Relaxed structures: Fe3Se4

In Fe3Se4, the spins of the Fe atoms were started parallel, alternating in sign from one plane of Fe to the next, or absent. The atoms, the lattice and the sizes of the moments relaxed in each state.

Fe3Se4 (C2/m), spins ferromagnetic, relaxed in PBE:
{"group": "C2/m", "cell": {"a": 12.309, "b": 3.42, "c": 6.092, "beta": 116.71}, "sites": [["Fe", "2a", 0, 0, 0], ["Fe", "4i", 0.239, 0.5, 0.6907], ["Se", "4i", 0.1072, 0, 0.4409], ["Se", "4i", 0.1371, 0.5, 0.9789]]}

Fe3Se4 (C2/m), spins alternating (010) planes, relaxed in PBE:
{"group": "C2/m", "cell": {"a": 12.361, "b": 3.424, "c": 6.112, "beta": 116.43}, "sites": [["Fe", "2a", 0, 0, 0], ["Fe", "4i", 0.2393, 0.5, 0.6964], ["Se", "4i", 0.1092, 0, 0.442], ["Se", "4i", 0.1382, 0.5, 0.9768]]}

Fe3Se4 (C2/m), no spin, relaxed in PBE:
{"group": "C2/m", "cell": {"a": 11.758, "b": 3.539, "c": 6.049, "beta": 118.74}, "sites": [["Fe", "2a", 0, 0, 0], ["Fe", "4i", 0.2413, 0.5, 0.7079], ["Se", "4i", 0.1132, 0, 0.4533], ["Se", "4i", 0.1368, 0.5, 0.9804]]}
